Relaxed structures: Hf3NbCN2

In Hf3NbCN2, every Hf atom was replaced by Ti, Zr or Mo. Each began in the structure of Hf3NbCN2, and the atoms and the lattice relaxed within its symmetry.

Ti3NbCN2 (Imm2), relaxed in PBEsol (GPAW):
{"group": "Imm2", "cell": {"a": 4.263, "b": 4.278, "c": 8.573}, "sites": [["C", "2b", 0, 0.5, 0.7505], ["N", "2a", 0, 0, 0.4958], ["N", "2b", 0, 0.5, 0.2506], ["Nb", "2a", 0, 0, 0.7364], ["Ti", "2a", 0, 0, 0.2662], ["Ti", "2b", 0, 0.5, 0.0008], ["Ti", "2b", 0, 0.5, 0.4998]]}

Zr3NbCN2 (Imm2), relaxed in PBEsol (GPAW):
{"group": "Imm2", "cell": {"a": 4.463, "b": 4.532, "c": 9.2}, "sites": [["C", "2b", 0, 0.5, 0.7487], ["N", "2a", 0, 0, 0.501], ["N", "2b", 0, 0.5, 0.2481], ["Nb", "2a", 0, 0, 0.2686], ["Zr", "2a", 0, 0, 0.7358], ["Zr", "2b", 0, 0.5, 0.498], ["Zr", "2b", 0, 0.5, 0.9997]]}

Mo3NbCN2 (Imm2), relaxed in PBEsol (GPAW):
{"group": "Imm2", "cell": {"a": 4.252, "b": 4.278, "c": 8.522}, "sites": [["C", "2b", 0, 0.5, 0.7619], ["Mo", "2a", 0, 0, 0.2277], ["Mo", "2b", 0, 0.5, 0.008], ["Mo", "2b", 0, 0.5, 0.5117], ["N", "2a", 0, 0, 0.4893], ["N", "2b", 0, 0.5, 0.2609], ["Nb", "2a", 0, 0, 0.7404]]}

Ti3NbCN2 (Imm2), held on the lattice of Hf3NbCN2, relaxed in r2SCAN (VASP):
{"group": "Imm2", "cell": {"a": 4.436, "b": 4.553, "c": 9.103}, "sites": [["C", "2b", 0, 0.5, 0.7494], ["N", "2a", 0, 0, 0.5038], ["N", "2b", 0, 0.5, 0.2507], ["Nb", "2a", 0, 0, 0.2707], ["Ti", "2a", 0, 0, 0.7255], ["Ti", "2b", 0, 0.5, 0.5004], ["Ti", "2b", 0, 0.5, 0.9996]]}

Ti3NbCN2 (Imm2), held on the lattice of Hf3NbCN2, relaxed in PBEsol (GPAW):
{"group": "Imm2", "cell": {"a": 4.439, "b": 4.509, "c": 9.084}, "sites": [["C", "2b", 0, 0.5, 0.7496], ["N", "2a", 0, 0, 0.5033], ["N", "2b", 0, 0.5, 0.2504], ["Nb", "2a", 0, 0, 0.2717], ["Ti", "2a", 0, 0, 0.725], ["Ti", "2b", 0, 0.5, 0.5001], ["Ti", "2b", 0, 0.5, 0.9998]]}
